Computed properties of Zr2TiHfN4 (P3m1)

Zr2TiHfN4 was modelled from Zr2TiNbN4 (P3m1; itself made from NbN by substitution) by replacing Nb by Hf.

Method
Structure relaxed by r2SCAN in a DFT program. Relaxed separately: PBEsol.

Computing times, on virtual CPUs of a shared AMD EPYC server
Method | k-points | One run
r2SCAN | 15×15×4 | 84 s on 1 CPU
PBEsol | 15×15×4 | 50 s on 1 CPU
r2SCAN+SOC | 15×15×4 | 2.9 min on 2 CPUs
HSE06 | 12×12×3 | 2.4 min on 4 CPUs
HISS | 12×12×3 | 2 min on 4 CPUs
PBEsol+DMFT (w2dynamics) | 16×16×4 | not given
One run is the wall time to compute the 8-atom cell from scratch, at fixed geometry with those k-points, plus any analysis of its bands, orbitals and charges, which differs between methods. DMFT's k-points and times are for primitive cells, which can have fewer atoms, and one run covers its bands and all the iterations of its loop.

The resistivity is only the part that phonons cause in a perfect, ordered crystal, by the Boltzmann equation with harmonic phonons and no thermal expansion. In tests, half of 74 compounds measured 1.1 to 2 times r2SCAN's value, or 1.2 to 2.1 times PBEsol's, in part from their defects. A quarter measured more, carbides often several times as much, and a few about a third less than was computed. Spin-orbit coupling is left out, and can matter with Hf: in tests with Ta, W, Re, Ir and Pt, leaving it out put the resistivity 4 to 36% low. The mean over directions is the inverse of the mean conductivity, and is near a polycrystal's value.

Properties
Property | Method and value
Formation energy (eV/atom) | r2SCAN gives −1.832, PBEsol gives −1.823
Volume per atom (Å³) | r2SCAN gives 11.33, PBEsol gives 11.10
Resistivity from phonons at 300 K (mean over directions), in μΩ cm | r2SCAN gives 23.8, PBEsol gives 18.1
Bulk modulus (GPa) | PBEsol gives 270

It has no band gap in r2SCAN, and the states at the Fermi level are mainly Zr d and Ti d. It has none in HSE06 or HISS either. Dynamical mean-field theory (PBEsol+DMFT in w2dynamics; U = 4.6 eV and J = 0.57 eV on Ti d; a static U of 6 eV on N p) describes the paramagnet at 600 K. Such results depend on U and J, and some true Mott insulators stay metals. The paramagnet is a Fermi liquid. It has a mass enhancement of 1.0 and no large unscreened d moment.

Stability
At 0 K, r2SCAN finds no imaginary vibration in a supercell of 400 atoms.

Structure
data_Zr2TiHfN4
_symmetry_space_group_name_H-M 'P3m1'
_symmetry_Int_Tables_number 156
_cell_length_a 3.118
_cell_length_b 3.118
_cell_length_c 10.769
_cell_angle_alpha 90
_cell_angle_beta 90
_cell_angle_gamma 120
loop_
_atom_site_label
_atom_site_fract_x
_atom_site_fract_y
_atom_site_fract_z
N1 0.3333 0.6667 0.2439
N2 0.3333 0.6667 0.0094
N3 0.3333 0.6667 0.7526
N4 0.3333 0.6667 0.4942
Ti1 0.6667 0.3333 0.1257
Zr1 0 0 0.8815
Zr2 0.6667 0.3333 0.6243
Hf1 0 0 0.3684